Tetragonal ThCuAsO from first principles

The starting structure is a calculated one from the Open Quantum Materials Database.

Method
The geometry is from r2SCAN (VASP, 520 eV cutoff) under symmetry constraints. Values from PBEsol (VASP) and the machine-learned potential MACE-MPA-0 follow a separate relaxation.

Computing times, on virtual CPUs of a shared AMD EPYC server
Method | k-points | One run
r2SCAN (VASP) | 9×9×4 | 1.7 min on 6 CPUs
PBEsol (VASP) | 9×9×4 | 2.5 min on 1 CPU
r2SCAN+rVV10 (VASP) | 9×9×4 | 5.7 min on 2 CPUs
HSE06 (VASP) | 8×8×4 | 20 min on 16 CPUs
N12-SX (VASP) | 5×5×2 | 7.1 min on 16 CPUs
MACE-MPA-0 | n/a | under 1 s on 1 CPU
One run is the wall time to compute the 8-atom cell from scratch, at fixed geometry with those k-points, plus any analysis of its bands, orbitals and charges, which differs between methods. HSE06 (VASP) takes its exact exchange from every second k-point along each axis.

The density of states is a broadened average over interpolated bands, and can be 20% or more from the value at the Fermi level itself.

Properties
Property | r2SCAN | PBEsol | MACE-MPA-0
Formation energy (eV/atom) | −2.143 | −1.989 | −2.003
Volume per atom (Å³) | 16.63 | 16.13 | 16.58
Bulk modulus (GPa) | n/a | 140 | 129
Density of states at E_F (states/eV per atom) | 0.03 | 0.05 | n/a
Shear modulus (GPa) | n/a | 73 | 60

It has no band gap in r2SCAN, and the states at the Fermi level are mainly Cu d, As p and Th f. It has none in HSE06 either.

Experiment
The measured lattice constant a is 3.9614 Å (quoted by Pöttgen et al., 2008), while r2SCAN gives 3.964 Å. The measured lattice constant c is 8.44 Å (quoted by Pöttgen et al., 2008), while r2SCAN gives 8.466 Å. The measured volume per atom is 16.56 Å³ (quoted by Pöttgen et al., 2008), while r2SCAN gives 16.63 Å³.

Stability
At 0 K, PBEsol finds no imaginary vibration at the zone centre.

Structure
{"space_group": "P4/nmm (No. 129, origin choice 1)", "abc_angstrom": [3.964, 3.964, 8.466], "angles": [90, 90, 90], "sites": [["O", "2b", 0, 0, 0.5], ["Cu", "2a", 0, 0, 0], ["As", "2c", 0, 0.5, 0.1761], ["Th", "2c", 0.5, 0, 0.3395]]}